SbGa3AlP5 (R3m)

This crystal was derived from InGa3AlP5 (R3m; itself made from GaP by substitution) by replacing In by Sb.

VASP relaxed the cell in r2SCAN, with PBE PAW potentials (Al, P, Ga_d, Sb), a 450 eV cutoff, Gaussian smearing of 0.1 eV. A copy was also relaxed with PBEsol (VASP) and the machine-learned potential PET-MAD-S 1.6.

Computing times, on virtual CPUs of a shared Intel Xeon server
Method | k-points | One run
r2SCAN (VASP) | 9×9×9 | 3.8 min on 4 CPUs
PBEsol (VASP) | 9×9×9 | 4 min on 2 CPUs
LAK (VASP) | 9×9×9 | 14 min on 4 CPUs
PET-MAD-S 1.6 | n/a | under 1 s on 1 CPU
One run is the wall time to compute the 10-atom cell from scratch, at fixed geometry with those k-points, plus any analysis of its bands, orbitals and charges, which differs between methods.

A machine-learned potential finds that this structure, once disturbed, distorts and gains at least 59 meV per atom. The formation energy's elemental references include orthorhombic P. The density of states is a broadened average over interpolated bands, and can be 20% or more from the value at the Fermi level itself.

The crystal is trigonal (R3m). Its primitive cell in POSCAR format:
SbGa3AlP5
1.0
-3.8606 0 0
1.9303 -3.3434 0
1.9303 1.1145 17.1382
Al P Ga Sb
1 5 3 1
Direct
0.0046 0.0023 0.0069
0.9112 0.9556 0.8668
0.1218 0.5609 0.6828
0.2789 0.1395 0.4184
0.4899 0.745 0.2349
0.7005 0.3502 0.0507
0.2152 0.6076 0.8228
0.5834 0.7917 0.375
0.794 0.397 0.1911
0.4004 0.2002 0.6005

Property | Method and value
Formation energy (eV/atom) | r2SCAN gives −0.303, PBEsol gives −0.210, PET-MAD-S 1.6 gives −0.329
Volume per atom (Å³) | r2SCAN gives 22.12, PBEsol gives 21.81, PET-MAD-S 1.6 gives 22.12
Density of states at E_F (states/eV per atom) | r2SCAN gives 0.34, PBEsol gives 0.34

It has no band gap in r2SCAN.

At 0 K, PET-MAD-S 1.6 finds it unstable against strain.